Relaxed structures from a DFT study of interstitial Pd in SiO2 (P3221)

They can include metastable forms and reference structures, such as a clean host or a free molecule. Learned potentials proposed many of the starting structures, and made any amorphous part.

A periodic cell (O48PdSi24), relaxed in r2SCAN:
73
Lattice="-4.9196 -8.521 0 -9.8392 0 0 0 0 -10.8317" pbc="T T T"
Si -1.239 -2.14 -10.83
O -7.168 -5.931 -10.174
O -4.657 -1.713 -10.182
O -11.979 -5.885 -10.11
O -9.625 -2.087 -10.126
Pd -8.675 -0.033 -10.062
O -9.578 -6.812 -9.678
O -4.688 -6.487 -9.733
O -7.063 -2.612 -9.745
O -2.257 -2.611 -9.683
Si -11.005 -6.53 -8.986
Si -6.142 -6.409 -9.033
Si -8.484 -2.405 -8.998
Si -3.677 -2.254 -9.018
O -11.566 -7.937 -8.398
O -6.565 -7.854 -8.446
O -8.944 -3.815 -8.348
O -4.236 -3.597 -8.337
O -3.513 -1.109 -7.892
O -10.871 -5.486 -7.761
O -6.098 -5.357 -7.812
O -8.373 -1.375 -7.725
Si -7.477 -8.494 -7.266
Si -9.924 -4.318 -7.169
Si -5.126 -4.247 -7.161
Si -7.547 -0.071 -7.209
O -13.458 -7.454 -6.628
O -8.387 -7.34 -6.607
O -10.835 -3.109 -6.609
O -6.028 -3.113 -6.464
O -4.152 -4.932 -6.069
O -1.607 -0.603 -6.123
O -9.027 -4.883 -5.95
O -6.563 -0.567 -6.024
Si -13.46 -6.327 -5.457
Si -10.935 -1.979 -5.457
Si -8.479 -6.288 -5.384
Si -6.062 -1.943 -5.348
O -11.968 -6.13 -4.878
O -9.503 -1.709 -4.769
O -4.58 -1.691 -4.768
O -7.036 -6.058 -4.71
O -9.496 -6.859 -4.269
O -4.579 -6.815 -4.252
O -2.121 -2.478 -4.312
O -7.054 -2.392 -4.154
Si -10.975 -6.593 -3.687
Si -6.011 -6.55 -3.561
Si -8.541 -2.189 -3.563
Si -3.566 -2.247 -3.642
O -4.108 -3.647 -3.058
O -11.482 -7.968 -3.019
O -6.519 -7.928 -2.895
O -9.064 -3.584 -2.944
O -10.928 -5.421 -2.574
O -5.919 -5.417 -2.412
O -3.476 -1.181 -2.431
O -8.539 -1.056 -2.398
Si -10.04 -4.286 -1.866
Si -12.468 -8.435 -1.819
Si -5.016 -4.205 -1.843
Si -2.562 -0.037 -1.762
O -13.251 -7.077 -1.355
O -5.968 -3.033 -1.266
O -11.032 -3.186 -1.222
O -8.433 -7.419 -1.137
O -9.151 -4.931 -0.685
O -4.058 -4.697 -0.641
O -1.662 -0.692 -0.581
O -6.617 -0.567 -0.643
Si -8.591 -6.276 -0.007
Si -3.557 -6.112 -0.028
Si -6.085 -1.982 -0.045

A periodic cell (O48PdSi24, charge -1, atomic moments summing to 0.7 μB), relaxed in r2SCAN:
73
Lattice="-4.9196 -8.521 0 -9.8392 0 0 0 0 -10.8317" pbc="T T T"
Si -8.438 -6.287 -10.753
O -11.894 -5.985 -10.266
O -9.757 -2.083 -10.154
O -4.715 -1.697 -10.195
O -6.984 -6.011 -10.125
O -7.181 -2.471 -9.796
O -2.388 -2.802 -9.689
O -9.472 -6.73 -9.598
O -4.373 -6.116 -9.27
Si -10.986 -6.493 -9.059
Si -5.921 -6.407 -8.953
Si -8.592 -2.325 -9.049
Si -3.757 -2.256 -9.023
O -11.523 -7.877 -8.406
O -6.315 -7.903 -8.412
O -8.956 -3.69 -8.279
O -4.464 -3.422 -8.201
O -8.531 -1.116 -7.976
O -3.41 -1.046 -8.021
O -10.925 -5.393 -7.86
O -6.212 -5.399 -7.693
Si -7.372 -8.479 -7.333
Si -7.565 -0.008 -7.292
Si -9.979 -4.287 -7.179
Si -5.245 -4.272 -7.082
O -8.277 -7.274 -6.775
O -13.402 -7.427 -6.562
O -10.907 -3.107 -6.581
O -6.238 -3.278 -6.295
O -6.624 -0.694 -6.171
O -4.155 -4.903 -6.06
O -1.665 -0.613 -6.08
O -9.108 -4.911 -5.972
Si -8.512 -6.332 -5.493
Si -3.639 -6.291 -5.414
Si -1.151 -1.988 -5.419
Si -6.147 -1.986 -5.343
O -4.62 -1.794 -4.86
O -12.024 -6.06 -4.758
O -9.542 -1.749 -4.761
O -7.161 -6.087 -4.657
O -9.588 -7.075 -4.561
O -4.678 -6.8 -4.287
O -2.166 -2.475 -4.26
O -7.082 -2.283 -4.071
Si -10.93 -6.701 -3.743
Si -3.649 -2.261 -3.657
Si -6.084 -6.556 -3.546
Si -8.576 -2.098 -3.509
O -11.42 -8.095 -3.122
O -4.148 -3.634 -2.988
O -6.549 -7.949 -2.862
O -9.03 -3.475 -2.822
O -10.539 -5.59 -2.648
O -3.634 -1.092 -2.541
O -5.996 -5.395 -2.434
O -8.614 -0.895 -2.437
Si -12.459 -8.316 -1.855
Si -9.902 -4.387 -1.824
Si -5.068 -4.235 -1.785
Si -2.632 -0.09 -1.78
O -12.915 -6.782 -1.613
O -11.062 -3.473 -1.159
O -6.025 -3.041 -1.242
O -8.385 -7.465 -1.031
O -1.824 -0.969 -0.681
O -6.624 -0.522 -0.707
O -8.943 -4.933 -0.646
O -4.181 -4.77 -0.572
Si -6.144 -1.923 -0.085
Pd -14.524 -8.247 -0.017
Si -13.442 -6.244 -0.023
Si -11.197 -2.366 -0.007

A periodic cell (O48PdSi24, charge -1, atomic moments summing to 0.7 μB), relaxed in r2SCAN:
73
Lattice="-4.9196 -8.521 0 -9.8392 0 0 0 0 -10.8317" pbc="T T T"
Si -13.325 -6.235 -10.82
Si -5.944 -2.083 -10.818
Si -1.268 -1.977 -10.739
O -7.037 -6.05 -10.229
O -9.622 -1.554 -10.205
O -11.945 -5.861 -10.08
O -4.569 -2.061 -10.009
O -7.149 -2.395 -9.795
O -4.54 -6.75 -9.704
O -9.488 -6.705 -9.613
O -2.027 -2.701 -9.491
Si -6.017 -6.521 -9.074
Si -8.578 -2.134 -9.114
Si -10.932 -6.443 -8.96
Si -3.483 -2.392 -8.874
O -9.141 -3.523 -8.532
O -6.502 -7.886 -8.371
O -11.492 -7.839 -8.373
O -3.914 -3.749 -8.127
O -5.959 -5.366 -7.942
O -8.431 -1.091 -7.887
O -10.846 -5.371 -7.758
O -3.442 -1.154 -7.833
Si -9.884 -4.175 -7.258
Si -12.421 -8.481 -7.215
Si -7.44 -8.504 -7.205
Si -5.054 -4.307 -7.137
O -13.358 -7.353 -6.56
O -8.382 -7.361 -6.574
O -5.964 -3.069 -6.644
O -10.766 -3.094 -6.462
O -8.748 -4.763 -6.292
O -6.572 -0.6 -6.059
O -1.556 -0.598 -6.067
O -4.301 -4.957 -5.879
Si -8.376 -6.129 -5.508
Si -6.022 -1.989 -5.443
Si -3.713 -6.341 -5.308
Si -10.91 -1.944 -5.335
O -6.93 -5.879 -4.878
O -4.574 -1.747 -4.787
O -12.128 -6.028 -4.63
O -9.481 -1.657 -4.633
O -9.556 -6.397 -4.444
O -7.034 -2.541 -4.313
O -4.718 -6.991 -4.239
O -2.125 -2.46 -4.232
Si -6.2 -6.661 -3.583
Si -10.923 -6.391 -3.63
Si -3.596 -2.251 -3.585
Si -8.415 -2.217 -3.556
O -7.36 -7.817 -3.428
O -4.143 -3.68 -3.051
O -11.202 -7.846 -2.977
O -8.987 -3.553 -2.872
O -6.08 -5.391 -2.527
O -10.885 -5.302 -2.434
O -3.571 -1.236 -2.352
O -8.104 -1.121 -2.408
Si -5.062 -4.331 -1.894
Si -12.046 -8.517 -1.789
Si -7.529 -8.489 -1.837
Pd -5.3 -8.1 -1.652
Si -9.954 -4.183 -1.74
O -8.565 -7.351 -1.187
O -5.94 -3.201 -1.144
O -10.906 -3.046 -1.11
O -12.971 -7.409 -1.049
O -4.061 -4.97 -0.782
O -6.18 -0.639 -0.664
O -9.046 -4.835 -0.577
O -2.21 -0.75 -0.298
Si -8.521 -6.264 -0.014

A periodic cell (O48PdSi24, charge -2), relaxed in r2SCAN:
73
Lattice="-4.9196 -8.521 0 -9.8392 0 0 0 0 -10.8317" pbc="T T T"
Si -8.575 -6.233 -10.771
Si -6.311 -2.362 -10.83
Si -13.35 -6.261 -10.702
O -6.957 -6.043 -10.276
O -4.843 -2.125 -10.206
O -9.657 -1.634 -10.194
O -11.952 -5.894 -10.048
O -2.274 -2.457 -9.783
O -4.557 -6.757 -9.571
O -7.336 -2.713 -9.649
Si -10.69 -6.521 -9.111
O -9.161 -5.878 -9.132
Si -3.705 -2.319 -9.076
Si -6.073 -6.511 -9.045
Si -8.727 -2.195 -8.993
O -11.239 -7.937 -8.371
O -6.6 -7.889 -8.364
O -4.068 -3.67 -8.277
O -9.476 -3.332 -8.184
O -3.66 -1.107 -8.01
O -8.395 -0.998 -7.973
O -6.01 -5.395 -7.851
O -11.096 -5.527 -7.732
Si -12.313 -8.441 -7.315
Si -2.661 -0.057 -7.294
Si -10.158 -4.379 -7.158
Si -5.084 -4.271 -7.176
O -13.225 -7.241 -6.749
O -6.015 -3.09 -6.574
O -8.477 -7.508 -6.5
O -11.141 -3.435 -6.245
O -1.732 -0.831 -6.224
O -8.999 -4.931 -6.139
O -4.213 -4.871 -5.956
O -6.64 -0.598 -6.04
Si -13.413 -6.278 -5.486
Si -8.54 -6.3 -5.434
Si -1.252 -2.102 -5.362
Si -6.109 -1.974 -5.408
O -7.078 -6.078 -4.783
O -9.586 -1.816 -4.848
O -12.06 -6.008 -4.664
O -4.66 -1.746 -4.741
O -4.618 -7.027 -4.519
O -9.586 -6.742 -4.282
O -7.116 -2.47 -4.247
O -2.21 -2.324 -4.082
Si -5.988 -6.681 -3.745
Si -8.598 -2.233 -3.644
Si -10.998 -6.505 -3.549
Si -3.684 -2.074 -3.49
O -6.452 -8.093 -3.139
O -9.076 -3.604 -2.965
O -11.51 -7.911 -2.921
O -5.643 -5.543 -2.67
O -4.164 -3.41 -2.743
O -8.573 -1.039 -2.556
O -3.693 -0.834 -2.455
O -10.913 -5.362 -2.421
Si -7.506 -8.275 -1.886
Si -5.034 -4.373 -1.784
Si -9.973 -4.221 -1.751
Si -7.55 -0.044 -1.792
O -7.96 -6.782 -1.584
O -10.946 -3.025 -1.223
O -6.228 -3.505 -1.123
O -13.287 -7.44 -1
O -6.739 -0.989 -0.747
O -1.767 -0.523 -0.7
O -4.083 -4.939 -0.62
O -9.049 -4.725 -0.566
Pd -9.962 -8.015 -0.054
Si -1.246 -1.905 -0.073

A periodic cell (O48PdSi24), relaxed in r2SCAN:
73
Lattice="-4.9196 -8.521 0 -9.8392 0 0 0 0 -10.8317" pbc="T T T"
Si -13.428 -6.266 -10.812
Si -1.157 -1.916 -10.799
O -7.062 -6.137 -10.309
O -11.978 -6.019 -10.155
O -9.513 -1.664 -10.222
O -4.607 -1.719 -10.202
O -7.066 -2.485 -9.764
O -9.522 -6.798 -9.713
O -4.584 -6.834 -9.679
O -2.147 -2.39 -9.611
Si -6.074 -6.594 -9.113
Si -8.512 -2.241 -9.098
Si -10.952 -6.54 -9.017
Si -3.631 -2.197 -9.006
O -9.075 -3.633 -8.514
O -6.569 -7.97 -8.44
O -11.469 -7.924 -8.369
O -4.146 -3.596 -8.388
O -6.031 -5.419 -8.003
O -8.431 -1.174 -7.891
O -10.847 -5.429 -7.845
O -3.62 -1.071 -7.835
Si -5.114 -4.301 -7.302
Si -9.951 -4.209 -7.285
Si -7.545 -8.462 -7.241
Si -7.498 -0.044 -7.229
O -8.349 -7.132 -6.752
O -10.904 -3.06 -6.666
O -13.352 -7.431 -6.571
O -6.108 -3.217 -6.641
O -4.21 -4.946 -6.132
O -8.955 -4.708 -6.111
O -6.591 -0.728 -6.077
O -1.701 -0.582 -6.071
Si -8.456 -6.111 -5.483
Si -6.113 -2.135 -5.45
Si -10.978 -1.974 -5.47
Si -3.635 -6.28 -5.447
O -7.017 -5.958 -4.774
O -12.023 -5.933 -4.831
O -4.597 -2.104 -4.829
O -9.515 -1.732 -4.83
Pd -9.204 -8.52 -4.538
O -4.601 -6.793 -4.255
O -9.531 -6.414 -4.265
O -2.088 -2.559 -4.293
O -7.09 -2.561 -4.245
Si -6.059 -6.547 -3.607
Si -11.04 -6.365 -3.633
Si -3.534 -2.404 -3.599
Si -8.547 -2.229 -3.634
O -6.617 -7.941 -3.005
O -11.518 -7.772 -3.01
O -4.04 -3.805 -2.973
O -9.106 -3.568 -2.943
O -8.441 -1.069 -2.517
O -5.979 -5.46 -2.412
O -11.021 -5.285 -2.442
O -3.434 -1.385 -2.326
Si -12.421 -8.462 -1.858
Si -5.032 -4.306 -1.796
Si -10.022 -4.205 -1.779
Si -2.631 -0.054 -1.839
O -8.546 -7.436 -1.258
O -13.351 -7.336 -1.184
O -5.934 -3.091 -1.234
O -10.936 -3.079 -1.088
O -9.064 -4.915 -0.688
O -6.548 -0.591 -0.727
O -4.153 -4.875 -0.566
O -1.666 -0.539 -0.629
Si -8.548 -6.319 -0.079
Si -6.036 -1.972 -0.07

A periodic cell (O108PdSi54, charge +2, atomic moments summing to 1.9 μB), relaxed in r2SCAN:
163
Lattice="7.3794 -4.2605 -10.8317 0 8.521 -10.8317 7.3794 4.2605 10.8317" pbc="T T T"
O 8.808 5.457 -17.482
O 5.687 3.657 -16.884
Si 6.215 2.265 -16.265
O 7.674 2.521 -15.626
O 7.706 6.038 -15.106
Si 8.684 2.005 -14.477
Si 6.244 6.244 -14.459
Si 11.161 6.244 -14.457
O 8.168 0.608 -13.851
O 5.726 4.842 -13.849
O 10.641 4.847 -13.842
O 8.761 3.096 -13.288
O 11.203 7.353 -13.281
O 6.287 7.336 -13.239
Si 7.229 0.007 -12.68
Si 4.789 4.155 -12.734
Si 9.71 4.239 -12.669
O 3.759 5.268 -12.141
O 6.306 1.153 -12.027
O 8.781 5.404 -12.042
O 8.168 -0.624 -11.527
O 5.693 3.637 -11.5
O 10.634 3.642 -11.484
O 13.069 7.896 -11.472
O 3.36 7.781 -11.436
O 8.151 7.866 -11.424
Si 3.688 6.243 -10.907
Si 8.669 -1.962 -10.814
Si 6.239 2.255 -10.85
Si 8.739 6.475 -10.845
Si 13.591 6.509 -10.843
O 7.697 2.51 -10.211
O 5.189 6.446 -10.222
O 10.174 6.73 -10.187
Pd 4.978 8.541 -10.019
O 10.151 1.746 -9.674
O 5.238 1.771 -9.678
O 2.712 5.849 -9.726
O 7.728 5.934 -9.687
O 12.625 6.003 -9.652
O 7.694 -2.476 -9.644
Si 6.218 -2.253 -9.017
Si 3.778 1.999 -9.036
Si 8.687 1.987 -9.042
Si 6.303 6.112 -9.011
Si 1.281 6.221 -9.048
Si 11.169 6.24 -9.005
O 8.133 9.18 -8.46
O 8.138 0.605 -8.415
O 10.637 4.861 -8.361
O 13.078 9.138 -8.393
O 3.353 9.254 -8.436
O 5.816 4.815 -8.25
O 6.235 7.495 -8.112
O 1.499 7.425 -7.993
O 3.841 3.124 -7.872
O 8.76 3.088 -7.863
O 11.203 7.382 -7.862
O 6.275 -1.144 -7.844
Si 2.358 8.567 -7.273
Si 7.215 8.564 -7.286
Si 7.215 0.012 -7.226
Si 4.755 4.23 -7.158
Si 9.671 4.249 -7.219
Si 12.137 8.532 -7.224
O 6.29 1.161 -6.573
O 3.844 5.444 -6.623
O 8.681 5.393 -6.649
O 13.665 5.421 -6.606
O 6.295 9.709 -6.624
O 11.209 9.691 -6.592
O 11.233 1.245 -6.533
O 8.091 7.857 -6.151
O 8.174 -0.591 -6.068
O 3.306 7.952 -6.136
O 3.256 -0.585 -6.028
O 5.62 3.62 -5.951
O 0.782 3.651 -6.013
O 10.555 3.697 -5.981
Si 8.66 6.499 -5.473
Si 3.782 6.564 -5.455
Si 3.78 -1.982 -5.415
Si 8.711 -1.972 -5.44
Si 6.219 2.239 -5.376
Si 1.301 2.253 -5.395
Si 11.117 2.33 -5.342
O 10.131 6.736 -4.857
O 10.171 -1.761 -4.798
O 5.24 -1.744 -4.769
O 7.682 2.507 -4.757
O 5.25 6.831 -4.846
O 2.765 2.442 -4.737
O 12.587 2.554 -4.731
O 7.682 6.035 -4.277
O 12.593 5.961 -4.3
O 2.769 6.072 -4.303
O 5.246 10.275 -4.264
O 5.252 1.706 -4.192
O 10.125 1.776 -4.184
O 10.169 10.28 -4.244
Si 11.12 6.186 -3.697
Si 6.216 6.294 -3.664
Si 3.782 1.963 -3.585
Si 8.659 2.032 -3.566
Si 13.595 1.993 -3.602
Si 8.709 10.495 -3.602
O 10.564 4.82 -3.051
O 5.612 4.91 -3.101
O 13.07 0.601 -2.978
O 8.158 9.117 -2.98
O 3.316 0.574 -2.894
O 8.072 0.678 -2.892
O 11.229 7.277 -2.51
O 6.282 7.36 -2.455
O 3.839 3.084 -2.417
O 8.691 3.127 -2.381
O 13.672 3.099 -2.431
O 8.816 11.581 -2.383
Si 4.755 4.298 -1.89
Si 2.359 -0.044 -1.768
Si 7.221 -0.048 -1.756
Si 12.135 -0.014 -1.811
Si 9.681 4.271 -1.812
Si 7.215 8.509 -1.812
O 11.206 1.14 -1.173
O 3.846 5.395 -1.157
O 8.769 5.43 -1.169
O 6.277 9.661 -1.185
O 1.501 1.089 -1.035
O 6.235 1.018 -0.908
O 5.829 3.705 -0.813
O 10.645 3.658 -0.669
O 8.152 7.917 -0.633
Si 11.175 2.278 -0.027
Si 6.314 2.429 -0.023
Si 3.775 6.526 0.002
Si 8.691 6.537 0.004
O 12.632 2.509 0.62
O 7.744 2.601 0.639
O 5.235 6.757 0.644
O 10.154 6.78 0.639
O 7.684 11.002 0.618
O 2.725 2.666 0.686
O 10.178 1.786 1.154
O 5.2 2.086 1.182
O 7.695 6.021 1.173
Si 8.742 2.044 1.807
Si 6.237 6.269 1.814
Si 3.691 2.261 1.877
O 10.636 4.878 2.442
O 5.695 4.881 2.455
O 8.161 9.14 2.49
O 8.78 3.116 3.003
O 6.301 7.363 2.999
O 3.764 3.247 3.103
Si 9.71 4.284 3.627
Si 7.223 8.513 3.647
Si 4.792 4.364 3.692
O 8.758 5.429 4.241
O 5.728 3.685 4.811
Si 6.249 2.283 5.421
O 7.71 2.502 6.07
O 7.67 5.991 6.583

A periodic cell (O108PdSi54), relaxed in r2SCAN:
163
Lattice="7.3794 -4.2605 -10.8317 0 8.521 -10.8317 7.3794 4.2605 10.8317" pbc="T T T"
O 8.801 5.425 -17.444
O 5.714 3.638 -16.87
Si 6.235 2.241 -16.257
O 7.695 2.465 -15.613
O 7.696 6.002 -15.095
Si 8.705 1.965 -14.454
Si 11.164 6.226 -14.437
Si 6.249 6.257 -14.425
O 8.194 0.574 -13.818
O 10.635 4.84 -13.807
O 5.713 4.875 -13.791
O 8.763 3.076 -13.282
O 11.239 7.335 -13.262
O 6.336 7.381 -13.254
Si 7.262 -0.047 -12.653
Si 4.8 4.174 -12.661
Si 9.704 4.218 -12.642
O 6.316 1.086 -12.009
O 3.797 5.223 -11.975
O 8.771 5.362 -11.998
O 3.028 7.614 -11.576
O 8.2 -0.645 -11.481
O 5.762 3.583 -11.51
O 10.637 3.606 -11.474
O 8.244 7.868 -11.478
O 13.113 7.879 -11.47
Si 6.266 2.206 -10.847
Si 3.721 6.355 -10.844
Si 8.723 6.475 -10.83
O 5.196 6.674 -10.261
O 7.725 2.446 -10.209
O 10.175 6.711 -10.179
O 5.255 1.734 -9.68
O 10.176 1.71 -9.669
O 7.683 5.996 -9.692
O 12.644 6.005 -9.654
O 7.746 -2.48 -9.599
O 2.786 5.915 -9.611
Si 6.214 6.234 -9.072
Si 6.261 -2.27 -9.004
Si 3.795 1.973 -9.042
Si 8.716 1.954 -9.031
Si 1.323 6.231 -9.011
Si 11.184 6.235 -9.012
O 8.171 0.583 -8.384
O 10.662 4.849 -8.376
O 5.718 4.866 -8.38
O 3.333 9.125 -8.403
O 13.1 9.13 -8.372
O 8.16 9.157 -8.433
O 6.269 7.399 -7.957
O 3.855 3.091 -7.876
O 8.781 3.083 -7.876
O 1.415 7.389 -7.889
O 11.236 7.364 -7.854
O 6.288 -1.16 -7.829
Si 7.214 8.521 -7.284
Si 7.237 -0.013 -7.208
Si 4.776 4.242 -7.223
Si 9.704 4.235 -7.229
Si 2.357 8.534 -7.25
Si 12.161 8.518 -7.206
O 6.304 1.14 -6.581
O 11.191 1.147 -6.597
O 3.835 5.391 -6.595
O 8.749 5.379 -6.615
O 13.663 5.402 -6.606
O 6.256 9.636 -6.623
O 11.231 9.663 -6.551
O 3.256 7.903 -6.065
O 8.148 7.874 -6.127
O 3.281 -0.601 -6.043
O 8.173 -0.615 -6.035
O 0.761 3.643 -6.036
O 5.692 3.625 -6.041
O 10.629 3.641 -6.045
Si 8.687 6.508 -5.46
Si 3.78 -1.989 -5.392
Si 8.708 -2.007 -5.42
Si 6.222 2.242 -5.403
Si 1.323 2.261 -5.428
Si 11.161 2.253 -5.423
Si 3.779 6.516 -5.435
O 10.16 -1.776 -4.76
O 2.775 2.532 -4.781
O 7.678 2.479 -4.752
O 12.632 2.463 -4.798
O 10.152 6.73 -4.816
O 5.246 6.761 -4.814
O 5.235 -1.751 -4.74
O 10.168 1.754 -4.252
O 2.788 6.012 -4.263
O 7.697 6.017 -4.281
O 12.611 5.961 -4.281
O 5.24 10.238 -4.255
O 5.215 1.711 -4.249
O 10.142 10.314 -4.228
Si 11.145 6.194 -3.655
Si 8.646 10.516 -3.654
Si 13.629 1.949 -3.633
Si 3.75 1.969 -3.622
Si 8.707 1.969 -3.615
Si 6.235 6.248 -3.644
O 3.127 0.58 -3.059
O 8.221 0.559 -3.006
O 13.095 0.574 -2.986
O 10.609 4.819 -3.007
O 5.69 4.859 -3.033
O 8.154 9.127 -2.994
O 13.714 3.065 -2.468
O 6.3 7.35 -2.463
O 11.251 7.298 -2.485
O 8.588 11.683 -2.54
O 3.866 3.074 -2.441
O 8.768 3.058 -2.423
Si 2.21 -0.034 -1.854
Si 7.322 -0.02 -1.801
Si 12.174 -0.032 -1.803
Si 4.801 4.248 -1.831
Si 9.706 4.215 -1.805
Si 7.238 8.494 -1.821
O 11.248 1.119 -1.154
O 3.849 5.375 -1.183
O 8.775 5.366 -1.168
O 6.306 9.633 -1.162
O 1.328 1.099 -1.111
O 6.499 1.196 -1.119
O 5.806 3.709 -0.682
O 8.18 7.866 -0.666
Pd 4.268 0.949 -0.558
O 10.669 3.623 -0.646
Si 11.199 2.245 0.006
Si 1.34 2.251 0.031
Si 6.327 2.357 0.037
Si 3.788 6.483 -0.008
Si 8.701 6.489 -0.008
Si 6.258 10.755 0
O 12.671 2.48 0.628
O 7.826 2.594 0.605
O 5.247 6.728 0.629
O 10.164 6.728 0.63
O 7.723 10.985 0.633
O 2.812 2.542 0.656
O 10.223 1.756 1.202
O 7.701 5.997 1.165
O 5.458 2.022 1.397
Si 3.861 2.005 1.804
Si 8.746 2.018 1.803
Si 6.237 6.228 1.805
O 10.665 4.846 2.432
O 5.696 4.857 2.457
O 8.16 9.122 2.465
O 3.778 3.108 2.998
O 8.795 3.1 3.001
O 6.295 7.35 2.967
Si 4.739 4.244 3.611
Si 9.73 4.259 3.612
Si 7.216 8.502 3.613
O 8.801 5.429 4.219
O 5.663 3.623 4.786
Si 6.202 2.226 5.379
O 7.687 2.442 5.961
O 7.708 5.967 6.553

A periodic cell (O108PdSi54, charge -2), relaxed in r2SCAN:
163
Lattice="7.3794 -4.2605 -10.8317 0 8.521 -10.8317 7.3794 4.2605 10.8317" pbc="T T T"
O 8.722 5.337 -17.377
O 5.769 3.656 -16.914
Si 6.275 2.268 -16.275
O 7.72 2.49 -15.601
O 7.706 6.04 -15.057
Si 11.128 6.276 -14.467
Si 8.707 1.97 -14.429
Si 6.235 6.258 -14.428
O 8.186 0.597 -13.791
O 5.735 4.855 -13.808
O 10.619 4.889 -13.813
O 8.77 3.107 -13.276
O 11.132 7.414 -13.319
O 6.297 7.35 -13.242
Si 4.77 4.265 -12.651
Si 7.254 -0.032 -12.61
Si 9.7 4.256 -12.643
O 6.282 1.17 -12.077
O 3.837 5.411 -12.034
O 8.766 5.399 -11.99
O 3.458 7.987 -11.583
O 5.684 3.644 -11.471
O 10.64 3.639 -11.482
O 8.085 -0.588 -11.383
O 12.889 7.723 -11.405
O 8.15 7.894 -11.447
Si 6.221 2.242 -10.877
Si 3.791 6.595 -10.914
Si 13.483 6.338 -10.837
Si 8.676 6.507 -10.818
O 7.675 2.499 -10.225
O 5.246 6.704 -10.201
O 10.122 6.757 -10.154
O 2.765 6.055 -9.763
O 5.219 1.733 -9.71
O 10.124 1.765 -9.676
O 12.51 5.793 -9.683
O 7.692 5.979 -9.653
O 7.853 -1.951 -9.306
Si 6.323 -2.099 -8.954
Si 3.777 1.984 -9.04
Si 8.653 1.984 -9.044
Si 1.349 6.206 -9.029
Si 6.225 6.229 -9.025
Si 11.126 6.23 -9.003
O 8.097 0.654 -8.361
O 5.713 4.857 -8.356
O 8.183 9.139 -8.362
O 3.256 9.174 -8.369
O 13.211 9.219 -8.385
O 10.579 4.888 -8.311
O 8.719 3.115 -7.881
O 1.381 7.338 -7.872
O 6.308 7.362 -7.871
O 11.338 7.404 -7.921
O 3.875 3.072 -7.849
O 6.056 -1.022 -7.741
Si 2.306 8.516 -7.254
Si 12.254 8.568 -7.267
Si 7.162 0.025 -7.206
Si 4.769 4.243 -7.198
Si 9.634 4.233 -7.187
Si 7.225 8.515 -7.219
O 11.204 1.145 -6.584
O 3.794 5.382 -6.606
O 8.704 5.39 -6.568
O 13.751 5.42 -6.617
O 6.272 9.639 -6.568
O 11.279 9.671 -6.613
O 6.329 1.229 -6.539
O 3.266 -0.623 -6.075
O 8.128 -0.648 -6.088
O 3.251 7.881 -6.089
O 8.164 7.896 -6.057
O 0.79 3.627 -5.966
O 10.556 3.609 -6.013
O 5.689 3.688 -5.995
Si 3.795 -2.003 -5.432
Si 8.67 -2.015 -5.439
Si 11.112 2.226 -5.389
Si 3.764 6.502 -5.44
Si 8.694 6.518 -5.418
Si 1.318 2.224 -5.35
Si 6.198 2.294 -5.344
O 5.247 -1.771 -4.769
O 10.147 -1.773 -4.828
O 5.247 6.694 -4.825
O 10.167 6.728 -4.804
O 12.552 2.449 -4.718
O 2.743 2.463 -4.67
O 7.662 2.562 -4.701
O 12.626 6.015 -4.305
O 10.149 10.216 -4.323
O 5.204 1.737 -4.237
O 10.099 1.698 -4.248
O 2.794 6.022 -4.241
O 7.723 6.016 -4.239
O 5.229 10.309 -4.237
Si 8.665 1.994 -3.575
Si 13.596 1.954 -3.574
Si 6.245 6.229 -3.638
Si 11.178 6.246 -3.635
Si 8.727 10.575 -3.634
Si 3.736 1.881 -3.501
O 3.362 0.41 -3.022
O 10.662 4.866 -2.974
O 8.175 9.185 -2.985
O 8.127 0.618 -2.939
O 13.077 0.582 -2.891
O 5.783 4.871 -2.937
O 13.676 3.12 -2.472
O 6.302 7.38 -2.515
O 11.232 7.371 -2.479
O 8.796 11.716 -2.541
O 4.003 3.083 -2.447
O 8.807 3.098 -2.406
Si 7.24 8.515 -1.866
Si 7.198 -0.004 -1.77
Si 12.103 -0.035 -1.764
O 1.891 1.814 -1.761
Si 4.839 4.241 -1.78
Si 9.745 4.252 -1.79
Si 2.223 0.165 -1.706
O 3.9 5.406 -1.162
O 8.807 5.404 -1.162
O 6.205 9.575 -1.232
O 6.292 1.149 -1.118
O 11.218 1.136 -1.102
O 8.158 7.893 -0.684
O 10.677 3.647 -0.622
O 5.782 3.68 -0.586
Si 1.347 2.163 -0.116
Si 6.239 2.269 0.047
Si 3.771 6.512 0.006
Si 8.698 6.532 -0.012
Pd 0.676 0.053 0.078
Si 11.208 2.274 0.051
O 2.838 2.583 0.567
O 7.725 2.479 0.65
O 12.664 2.522 0.664
O 5.21 6.784 0.687
O 10.143 6.792 0.654
O 7.543 10.71 0.714
O 7.682 6.021 1.136
O 5.258 1.791 1.23
O 10.188 1.79 1.215
Si 3.731 2.035 1.757
Si 8.714 2.002 1.829
Si 6.241 6.267 1.819
O 10.608 4.863 2.411
O 5.715 4.89 2.465
O 8.342 9.066 2.526
O 3.814 3.133 2.961
O 8.744 3.126 2.989
O 6.364 7.38 2.982
Si 4.755 4.253 3.604
Si 9.704 4.265 3.614
Si 7.319 8.502 3.644
O 8.796 5.431 4.249
O 5.691 3.634 4.768
Si 6.232 2.26 5.412
O 7.705 2.485 6.004
O 7.613 5.918 6.527
